Relaxed structures from a DFT study of S on O's site in NbO2 (I41/a)

They can include metastable forms and reference structures, such as a clean host or a free molecule. Learned potentials proposed many of the starting structures, and made any amorphous part.

A periodic cell (32 Nb, 63 O and 1 S atoms, charge +2), relaxed in DD-RSH-CAM:
96
Lattice="-6.8629 -6.8629 -2.9952 -6.8629 6.8629 -2.9952 0 0 -11.981" pbc="T T T"
S -11.965 0.283 -16.501
O -7.036 -5.008 -15.013
O -10.633 -1.851 -14.993
O -7.078 1.71 -14.957
O -10.107 1.768 -14.939
Nb -8.722 -1.715 -14.819
Nb -5.132 -1.854 -13.692
Nb -8.593 1.853 -13.655
Nb -5.142 4.795 -13.672
O -8.567 -0.19 -13.454
O -5.158 0.26 -13.51
O -5.171 2.905 -13.461
O -8.532 -3.233 -13.418
O -12.03 0.212 -13.42
O -8.63 3.777 -13.446
O -5.154 -3.756 -13.224
Nb -8.495 -1.702 -12.153
Nb -1.794 -1.709 -12.166
Nb -5.325 1.45 -12.023
O -9.959 1.69 -12.004
O -7.198 1.684 -11.958
O -3.219 1.691 -12.007
O -6.53 5.036 -11.96
O -7.201 -5.111 -11.942
O -10.409 -1.722 -11.928
O -6.479 -1.662 -11.902
O -3.776 -1.678 -11.916
Nb -8.388 5.151 -11.867
Nb -11.852 1.704 -11.811
Nb -5.349 -5.182 -11.635
Nb -1.705 1.609 -10.689
O -5.154 3.021 -10.715
O -8.683 3.65 -10.552
O -8.546 -3.081 -10.467
O -8.545 -0.325 -10.45
O -1.701 -0.318 -10.471
O -12.014 0.161 -10.495
O -5.127 0.371 -10.474
O -5.115 -3.658 -10.405
Nb -5.141 -1.714 -10.449
Nb -8.607 -5.013 -10.3
Nb -8.595 1.592 -10.311
Nb -5.112 4.958 -10.293
O -7.041 -5.145 -9.075
O -10.629 -1.721 -8.951
O -6.42 -1.645 -8.983
O -3.865 -1.638 -8.969
O -7.051 1.793 -9.02
O -3.151 1.807 -9.027
Nb -5.012 2.052 -8.978
O -6.703 5.098 -9.002
O -10.101 1.701 -8.942
Nb -8.776 -1.712 -8.843
Nb -8.581 1.892 -7.655
Nb -5.145 4.996 -7.715
O -1.764 -0.18 -7.596
O -5.162 -3.667 -7.473
O -8.462 -3.22 -7.495
O -8.536 -0.199 -7.502
O -12.023 0.362 -7.503
O -5.153 0.42 -7.513
O -8.57 3.793 -7.541
Nb -5.153 -1.46 -7.408
Nb -12.068 -1.512 -7.349
O -5.121 3.066 -7.302
Nb -5.289 -5.182 -6.208
Nb -8.547 -1.707 -6.176
Nb -1.759 -1.692 -6.198
O -6.523 -1.668 -6.065
O -3.784 -1.666 -6.067
O -9.988 1.867 -6.061
O -7.186 -5.168 -5.982
O -10.519 -1.856 -6.026
O -7.231 1.711 -5.994
O -3.244 1.707 -5.982
O -6.506 5.133 -6.017
Nb -5.336 1.714 -5.752
Nb -8.441 5.163 -5.827
O -5.164 -3.752 -4.719
Nb -1.693 1.579 -4.669
O -8.588 -3.077 -4.547
O -8.649 -0.327 -4.534
O -1.673 -0.321 -4.523
O -5.16 0.164 -4.47
O -5.174 3.219 -4.47
O -8.596 3.63 -4.531
Nb -8.564 -4.987 -4.34
Nb -8.612 1.589 -4.304
Nb -5.151 -1.845 -4.246
Nb -4.975 1.674 -3.176
Nb -4.995 -4.664 -2.994
O -6.72 -1.747 -3.01
O -3.555 -1.692 -3.036
O -3.075 1.713 -3.024
O -6.701 5.011 -2.935
O -1.673 -0.182 -1.516

A periodic cell (32 Nb, 63 O and 1 S atoms), relaxed in DD-RSH-CAM:
96
Lattice="-6.8629 -6.8629 -2.9952 -6.8629 6.8629 -2.9952 0 0 -11.981" pbc="T T T"
S -11.972 0.292 -16.488
O -7.041 -5.005 -15.01
O -10.626 -1.853 -14.995
O -7.069 1.704 -14.963
O -10.107 1.782 -14.937
Nb -8.719 -1.717 -14.808
Nb -5.138 -1.853 -13.698
Nb -8.582 1.858 -13.659
Nb -5.14 4.798 -13.697
O -8.59 -0.183 -13.454
O -5.151 0.261 -13.524
O -5.159 2.895 -13.463
O -8.586 3.764 -13.458
O -8.551 -3.24 -13.415
O -12.035 0.214 -13.414
O -5.156 -3.755 -13.225
Nb -1.846 -1.709 -12.161
Nb -8.448 -1.701 -12.147
O -3.752 -1.677 -11.956
Nb -5.317 1.445 -12.028
O -9.96 1.707 -12.009
O -7.187 1.662 -11.968
O -3.22 1.676 -12.003
O -6.511 5.035 -11.999
O -7.197 -5.094 -11.94
O -10.422 -1.722 -11.943
O -6.506 -1.654 -11.943
Nb -11.847 1.707 -11.854
Nb -8.403 5.15 -11.843
Nb -5.343 -5.148 -11.634
Nb -1.7 1.609 -10.683
O -5.158 3.017 -10.728
O -8.617 3.623 -10.556
O -8.577 -3.095 -10.477
O -8.577 -0.308 -10.469
O -1.666 -0.305 -10.478
O -12.031 0.176 -10.512
O -5.127 -3.637 -10.379
O -5.127 0.38 -10.443
Nb -8.605 -5.002 -10.297
Nb -5.147 -1.674 -10.302
Nb -8.595 1.591 -10.306
Nb -5.131 4.959 -10.298
O -7.05 -5.131 -9.048
O -10.63 -1.716 -8.987
O -6.666 -1.674 -9.01
O -3.635 -1.67 -8.998
O -10.108 1.714 -8.953
O -7.049 1.777 -9.008
O -3.144 1.79 -9.017
Nb -5.009 2.047 -8.988
O -6.715 5.086 -8.985
Nb -8.728 -1.71 -8.807
Nb -8.584 1.882 -7.658
Nb -5.148 4.99 -7.715
Nb -5.142 -1.501 -7.629
O -1.703 -0.169 -7.573
O -5.178 -3.672 -7.474
O -8.544 -3.242 -7.458
O -8.61 -0.174 -7.45
O -12.01 0.386 -7.508
O -5.153 0.39 -7.543
O -8.569 3.78 -7.508
Nb -12.027 -1.515 -7.352
O -5.136 3.053 -7.31
Nb -5.294 -5.187 -6.212
Nb -8.435 -1.707 -6.157
Nb -1.84 -1.699 -6.193
O -7.185 -5.166 -5.993
O -10.502 -1.846 -6.007
O -6.533 -1.685 -5.992
O -3.765 -1.696 -6.009
O -7.227 1.697 -5.997
O -3.256 1.692 -5.998
O -9.989 1.882 -6.037
O -6.502 5.141 -6.01
Nb -5.333 1.694 -5.766
Nb -8.441 5.161 -5.827
O -5.165 -3.774 -4.726
Nb -1.709 1.58 -4.676
O -8.593 -3.094 -4.535
O -8.646 -0.316 -4.516
O -1.682 -0.315 -4.511
O -5.157 0.162 -4.471
O -5.164 3.212 -4.491
O -8.566 3.626 -4.535
Nb -8.564 -4.993 -4.341
Nb -5.146 -1.855 -4.286
Nb -8.61 1.595 -4.304
Nb -4.978 1.674 -3.187
Nb -4.996 -4.671 -3.001
O -6.728 -1.753 -3.028
O -3.548 -1.694 -3.04
O -3.083 1.694 -3.008
O -6.676 5.014 -2.974
O -1.648 -0.18 -1.514

A periodic cell (32 Nb, 63 O and 1 S atoms, charge +1, net moment 1 μB), relaxed in DD-RSH-CAM:
96
Lattice="-6.8629 -6.8629 -2.9952 -6.8629 6.8629 -2.9952 0 0 -11.981" pbc="T T T"
S -11.971 0.285 -16.487
O -7.042 -5.018 -15.016
O -10.621 -1.844 -14.978
O -7.068 1.71 -14.962
O -10.11 1.781 -14.942
Nb -8.732 -1.713 -14.817
Nb -8.586 1.862 -13.66
Nb -5.144 4.785 -13.698
Nb -5.141 -1.855 -13.643
O -8.579 -0.187 -13.462
O -5.153 0.254 -13.514
O -5.152 2.89 -13.459
O -8.588 3.77 -13.469
O -8.526 -3.234 -13.432
O -12.042 0.211 -13.413
O -5.159 -3.768 -13.257
Nb -8.462 -1.701 -12.152
Nb -1.836 -1.71 -12.168
O -10.428 -1.728 -11.956
O -6.492 -1.668 -11.968
O -3.765 -1.696 -11.988
Nb -5.319 1.449 -12.022
O -9.961 1.703 -12.016
O -7.188 1.665 -11.972
O -3.217 1.678 -12.004
O -6.509 5.033 -12.006
O -7.191 -5.099 -11.945
Nb -11.848 1.707 -11.853
Nb -8.402 5.149 -11.848
Nb -5.341 -5.155 -11.619
Nb -1.698 1.604 -10.686
O -5.157 3.017 -10.725
O -8.622 3.624 -10.561
O -8.575 -3.09 -10.481
O -8.572 -0.312 -10.478
O -1.668 -0.315 -10.493
O -12.033 0.174 -10.509
O -5.127 -3.636 -10.386
O -5.126 0.375 -10.442
Nb -8.602 -5 -10.301
Nb -5.146 -1.67 -10.292
Nb -8.596 1.591 -10.311
Nb -5.142 4.957 -10.297
O -7.049 -5.132 -9.052
O -10.629 -1.713 -8.985
O -6.66 -1.674 -9.008
O -3.635 -1.671 -9.001
O -10.108 1.715 -8.95
O -7.051 1.786 -9.012
O -3.14 1.797 -9.026
Nb -5.006 2.046 -8.986
O -6.726 5.08 -8.972
Nb -8.73 -1.707 -8.814
Nb -8.58 1.881 -7.664
Nb -5.149 4.99 -7.715
Nb -5.141 -1.501 -7.629
O -1.71 -0.173 -7.575
O -5.175 -3.675 -7.469
O -8.537 -3.237 -7.458
O -12.004 0.39 -7.497
O -5.151 0.392 -7.539
O -8.598 3.788 -7.489
O -8.603 -0.172 -7.448
Nb -12.01 -1.522 -7.342
O -5.138 3.056 -7.31
Nb -5.295 -5.194 -6.216
Nb -8.44 -1.704 -6.16
Nb -1.832 -1.701 -6.195
O -7.184 -5.169 -5.99
O -10.492 -1.85 -5.995
O -6.518 -1.698 -5.977
O -3.779 -1.713 -5.986
O -7.225 1.704 -5.998
O -3.253 1.696 -6.002
O -9.991 1.875 -6.043
O -6.51 5.151 -5.991
Nb -5.331 1.699 -5.766
Nb -8.424 5.164 -5.843
O -5.175 -3.775 -4.717
Nb -1.709 1.584 -4.678
O -8.588 3.632 -4.551
O -8.569 -3.083 -4.521
O -8.64 -0.316 -4.517
O -1.696 -0.317 -4.507
O -5.154 0.156 -4.493
O -5.159 3.212 -4.493
Nb -8.566 -4.992 -4.342
Nb -5.141 -1.851 -4.334
Nb -8.607 1.598 -4.303
Nb -4.979 1.668 -3.182
Nb -4.99 -4.713 -3.009
O -6.668 -1.685 -3.007
O -3.613 -1.635 -2.999
O -3.085 1.702 -3.009
O -6.671 5.004 -2.99
O -1.66 -0.185 -1.523

A periodic cell (32 Nb, 63 O and 1 S atoms, charge +1, net moment 1 μB), relaxed in DD-RSH-CAM:
96
Lattice="-6.8629 -6.8629 -2.9952 -6.8629 6.8629 -2.9952 0 0 -11.981" pbc="T T T"
S -11.958 0.285 -16.493
O -7.039 -5.007 -15.012
O -10.636 -1.872 -14.968
O -7.065 1.698 -14.954
O -10.101 1.78 -14.939
Nb -8.707 -1.722 -14.811
Nb -5.128 -1.866 -13.701
Nb -8.582 1.856 -13.658
Nb -5.141 4.803 -13.711
O -5.151 0.251 -13.524
O -8.583 3.762 -13.455
O -8.569 -3.245 -13.405
O -8.602 -0.196 -13.449
O -12.033 0.198 -13.434
O -5.155 2.899 -13.446
O -5.153 -3.766 -13.236
Nb -1.846 -1.712 -12.16
Nb -8.43 -1.709 -12.142
Nb -5.316 1.437 -12.058
O -10.476 -1.694 -11.97
O -6.511 -1.659 -11.961
O -3.751 -1.686 -11.959
O -9.967 1.706 -12.014
O -7.183 1.658 -11.968
O -3.221 1.675 -12
O -6.502 5.021 -11.983
O -7.194 -5.097 -11.943
Nb -11.85 1.696 -11.871
Nb -8.408 5.147 -11.844
Nb -5.341 -5.149 -11.645
Nb -1.695 1.603 -10.689
O -5.163 2.994 -10.654
O -8.601 -3.094 -10.498
O -8.589 -0.32 -10.477
O -1.666 -0.315 -10.474
O -12.026 0.174 -10.493
O -5.128 0.372 -10.466
O -8.607 3.623 -10.547
O -5.127 -3.639 -10.388
Nb -8.602 -5.008 -10.3
Nb -5.142 -1.688 -10.307
Nb -8.597 1.584 -10.307
Nb -5.13 4.968 -10.341
O -7.048 -5.131 -9.054
O -10.642 -1.729 -9.003
O -6.672 -1.689 -9.023
O -3.64 -1.681 -8.993
O -10.108 1.716 -8.954
O -7.055 1.747 -9.013
O -3.139 1.755 -9.016
Nb -5.001 1.957 -8.963
O -6.666 5.137 -9.004
Nb -8.726 -1.713 -8.811
Nb -8.583 1.878 -7.661
Nb -5.151 5.009 -7.681
Nb -5.154 -1.538 -7.634
O -1.696 -0.176 -7.571
O -5.16 0.37 -7.552
O -5.178 -3.68 -7.479
O -8.545 -3.244 -7.459
O -8.616 -0.182 -7.458
O -12.011 0.389 -7.516
O -8.545 3.785 -7.53
Nb -12.027 -1.515 -7.356
O -5.144 3.062 -7.342
Nb -5.297 -5.185 -6.209
Nb -8.436 -1.711 -6.158
Nb -1.853 -1.701 -6.187
O -7.184 -5.165 -5.993
O -10.505 -1.853 -6.015
O -6.533 -1.689 -5.996
O -3.761 -1.692 -6.024
O -7.222 1.692 -6.005
O -3.259 1.69 -6.011
O -9.983 1.882 -6.042
O -6.491 5.135 -6.026
Nb -5.33 1.69 -5.77
Nb -8.448 5.159 -5.828
O -5.159 -3.771 -4.734
Nb -1.713 1.579 -4.677
O -8.595 -3.091 -4.535
O -8.644 -0.325 -4.508
O -1.676 -0.318 -4.516
O -5.157 0.167 -4.472
O -5.166 3.21 -4.502
O -8.556 3.624 -4.538
Nb -8.566 -4.996 -4.343
Nb -5.146 -1.853 -4.292
Nb -8.604 1.593 -4.305
Nb -4.981 1.679 -3.188
O -3.543 -1.703 -3.054
Nb -4.992 -4.678 -3.012
O -6.723 -1.765 -3.017
O -3.088 1.692 -3.007
O -6.673 5.007 -2.98
O -1.644 -0.184 -1.517

A periodic cell (32 Nb and 64 O atoms), relaxed in HSE06:
96
Lattice="-6.8629 -6.8629 -2.9952 -6.8629 6.8629 -2.9952 0 0 -11.981" pbc="T T T"
O -12.085 0.173 -16.473
O -7.038 -5.115 -15.002
O -10.611 -1.76 -15.013
O -10.127 1.707 -14.954
O -7.058 1.693 -14.954
O -6.735 5.111 -14.904
Nb -8.721 -1.706 -14.821
Nb -8.596 1.859 -13.666
Nb -5.144 5.009 -13.67
Nb -5.127 -1.713 -13.645
O -8.519 -0.177 -13.457
O -11.996 0.239 -13.468
O -5.152 0.307 -13.461
O -5.194 3.006 -13.512
O -8.643 3.781 -13.453
O -5.217 -3.646 -13.35
O -8.492 -3.234 -13.438
Nb -11.977 -1.725 -13.281
Nb -8.479 -1.697 -12.159
Nb -1.775 -1.705 -12.172
Nb -5.311 -5.242 -12.114
Nb -5.331 1.603 -11.985
O -9.96 1.682 -12.001
O -7.235 1.739 -11.973
O -3.228 1.744 -12.012
O -6.566 5.12 -11.95
O -7.215 -5.183 -11.946
O -10.389 -1.709 -11.92
O -6.472 -1.651 -11.904
O -3.794 -1.695 -11.925
Nb -8.426 5.158 -11.862
Nb -11.863 1.678 -11.782
Nb -1.718 1.601 -10.681
O -5.146 3.131 -10.719
O -5.148 -3.757 -10.476
O -8.512 -3.083 -10.478
Nb -5.129 -1.893 -10.467
O -8.525 -0.323 -10.459
O -1.747 -0.321 -10.463
O -11.996 0.154 -10.468
O -5.142 0.439 -10.508
O -8.682 3.636 -10.549
Nb -8.581 -5.008 -10.31
Nb -8.598 1.591 -10.309
O -7.042 -5.185 -9.049
O -6.432 -1.671 -8.985
O -3.855 -1.668 -8.992
O -7.042 1.812 -9.012
O -3.131 1.828 -9.01
Nb -5.005 2.065 -9.007
O -6.715 5.119 -8.965
O -10.584 -1.728 -8.944
O -10.102 1.688 -8.93
Nb -8.723 -1.717 -8.84
Nb -8.565 1.865 -7.651
Nb -5.128 4.998 -7.7
O -1.815 -0.185 -7.566
O -5.141 -3.638 -7.501
O -8.472 -3.24 -7.488
O -8.48 -0.196 -7.494
O -5.142 0.404 -7.526
O -8.592 3.777 -7.508
Nb -5.159 -1.486 -7.423
O -12.035 0.347 -7.42
Nb -12.036 -1.61 -7.293
O -5.125 3.056 -7.302
Nb -5.284 -5.169 -6.153
Nb -8.538 -1.714 -6.166
Nb -1.766 -1.702 -6.192
O -7.195 -5.168 -5.994
O -10.466 -1.74 -5.965
O -6.487 -1.705 -6.037
O -3.79 -1.705 -6.047
O -9.95 1.705 -6.007
O -7.206 1.703 -5.997
O -3.242 1.713 -5.997
O -6.508 5.138 -6.015
Nb -11.854 1.706 -5.818
Nb -8.401 5.148 -5.837
Nb -5.3 1.683 -5.747
Nb -1.695 1.577 -4.671
O -5.139 -3.794 -4.516
O -8.528 -3.072 -4.509
O -8.558 -0.343 -4.506
O -1.724 -0.335 -4.508
O -5.15 0.128 -4.496
O -8.581 3.61 -4.543
O -5.204 3.187 -4.448
Nb -8.557 -4.998 -4.327
Nb -5.138 -1.896 -4.274
Nb -8.578 1.582 -4.316
Nb -4.968 1.668 -3.144
O -6.654 -1.738 -2.995
O -3.611 -1.741 -3.005
O -3.061 1.726 -3.004
O -1.716 -0.182 -1.545

A periodic cell (32 Nb and 64 O atoms), relaxed in DD-RSH-CAM:
96
Lattice="-6.8629 -6.8629 -2.9952 -6.8629 6.8629 -2.9952 0 0 -11.981" pbc="T T T"
O -12.081 0.174 -16.47
O -7.04 -5.119 -15.004
O -10.607 -1.759 -15.012
O -10.122 1.708 -14.948
O -7.063 1.697 -14.949
O -6.726 5.113 -14.901
Nb -8.718 -1.706 -14.819
Nb -8.596 1.853 -13.662
Nb -5.142 5.015 -13.664
Nb -5.129 -1.71 -13.641
O -11.997 0.239 -13.469
O -5.154 0.314 -13.456
O -5.192 3.019 -13.51
O -8.633 3.776 -13.451
O -5.213 -3.647 -13.36
O -8.492 -3.229 -13.434
O -8.519 -0.184 -13.449
Nb -11.977 -1.716 -13.283
Nb -8.487 -1.699 -12.152
Nb -1.775 -1.706 -12.167
Nb -5.305 -5.237 -12.119
Nb -5.328 1.61 -11.983
O -9.963 1.685 -11.997
O -7.23 1.736 -11.971
O -3.221 1.742 -12.011
O -7.206 -5.179 -11.943
O -10.396 -1.712 -11.917
O -6.476 -1.658 -11.9
O -3.789 -1.697 -11.921
O -6.565 5.121 -11.948
Nb -8.42 5.158 -11.863
Nb -11.864 1.679 -11.781
Nb -1.716 1.606 -10.68
O -5.144 3.128 -10.71
O -5.147 -3.758 -10.478
O -8.519 -3.087 -10.47
Nb -5.133 -1.903 -10.47
O -8.534 -0.32 -10.452
O -1.737 -0.318 -10.462
O -11.997 0.16 -10.467
O -5.145 0.452 -10.515
O -8.675 3.642 -10.55
Nb -8.577 -5.013 -10.309
Nb -8.597 1.594 -10.306
O -7.045 -5.181 -9.045
O -6.42 -1.673 -8.987
O -3.864 -1.669 -8.997
O -7.048 1.812 -9.006
O -3.134 1.828 -9.009
Nb -5.004 2.058 -9.007
O -6.712 5.12 -8.971
O -10.591 -1.728 -8.941
O -10.097 1.695 -8.924
Nb -8.737 -1.717 -8.838
Nb -5.135 5.006 -7.701
O -1.808 -0.19 -7.568
Nb -8.564 1.863 -7.645
O -5.141 -3.645 -7.5
O -8.479 -3.234 -7.485
O -8.485 -0.204 -7.492
O -5.142 0.403 -7.52
O -8.589 3.775 -7.509
Nb -5.158 -1.484 -7.428
O -12.032 0.339 -7.421
Nb -12.044 -1.607 -7.3
O -5.128 3.056 -7.312
Nb -5.278 -5.164 -6.153
Nb -8.542 -1.715 -6.162
Nb -1.764 -1.703 -6.189
O -6.491 -1.702 -6.05
O -3.789 -1.702 -6.058
O -7.188 -5.166 -5.994
O -10.476 -1.737 -5.969
O -9.953 1.705 -6.005
O -7.202 1.704 -5.993
O -3.235 1.713 -5.997
O -6.518 5.139 -6.012
Nb -11.856 1.706 -5.823
Nb -8.411 5.147 -5.834
Nb -5.295 1.689 -5.75
Nb -1.694 1.579 -4.667
O -5.143 -3.785 -4.51
O -8.531 -3.075 -4.508
O -8.562 -0.341 -4.504
O -1.723 -0.332 -4.509
O -5.156 0.14 -4.498
O -5.203 3.19 -4.451
O -8.577 3.615 -4.539
Nb -8.555 -5.001 -4.326
Nb -5.141 -1.885 -4.274
Nb -8.577 1.583 -4.314
Nb -4.972 1.675 -3.141
O -6.65 -1.738 -2.996
O -3.618 -1.739 -3.008
O -3.068 1.723 -3.001
O -1.713 -0.188 -1.541
